Relaxed structures: K2OsO2F4

In K2OsO2F4, a fraction x of the K atoms was replaced by Rb. Every composition used one cell of 9 atoms with 2 of these sites, and the atoms and the lattice relaxed.

K2OsO2F4 (C2/m), relaxed in LDA (SIESTA):
{"group": "C2/m", "cell": {"a": 9.391, "b": 5.797, "c": 4.414, "beta": 91.04}, "sites": [["F", "8j", 0.0917, 0.2548, 0.7823], ["K", "4i", 0.1612, 0.5, 0.2887], ["O", "4i", 0.1419, 0, 0.2581], ["Os", "2a", 0, 0, 0]]}

RbKOsO2F4 (Cm), relaxed in PBEsol (GPAW) (doubtful: two programs disagree under PBEsol):
{"group": "Cm", "cell": {"a": 9.809, "b": 5.99, "c": 4.662, "beta": 91.58}, "sites": [["F", "4b", 0.0881, 0.2468, 0.7912], ["F", "4b", 0.4116, 0.2566, 0.2111], ["K", "2a", 0.1638, 0.5, 0.2965], ["O", "2a", 0.1361, 0, 0.2421], ["O", "2a", 0.3639, 0.5, 0.7544], ["Os", "2a", 0.4997, 0.5, 0.9993], ["Rb", "2a", 0.3371, 0, 0.7031]]}

RbKOsO2F4 (Cm), relaxed in LDA (SIESTA):
{"group": "Cm", "cell": {"a": 9.614, "b": 5.883, "c": 4.489, "beta": 90.65}, "sites": [["F", "4b", 0.0892, 0.2521, 0.7828], ["F", "4b", 0.4109, 0.252, 0.2194], ["K", "2a", 0.1619, 0.5, 0.2899], ["O", "2a", 0.1398, 0, 0.2473], ["O", "2a", 0.3604, 0.5, 0.7485], ["Os", "2a", 0.4999, 0.5, 0.9988], ["Rb", "2a", 0.3378, 0, 0.7111]]}

Rb2OsO2F4 (C2/m), relaxed in PBEsol (GPAW) (doubtful: two programs disagree under PBEsol):
{"group": "C2/m", "cell": {"a": 9.985, "b": 6.059, "c": 4.73, "beta": 91.19}, "sites": [["F", "8j", 0.0858, 0.2417, 0.789], ["O", "4i", 0.1349, 0, 0.2355], ["Os", "2a", 0, 0, 0], ["Rb", "4i", 0.1636, 0.5, 0.2969]]}

Rb2OsO2F4 (C2/m), relaxed in LDA (SIESTA):
{"group": "C2/m", "cell": {"a": 9.801, "b": 5.949, "c": 4.55, "beta": 90.29}, "sites": [["F", "8j", 0.0869, 0.2463, 0.7807], ["O", "4i", 0.1381, 0, 0.2418], ["Os", "2a", 0, 0, 0], ["Rb", "4i", 0.1628, 0.5, 0.289]]}
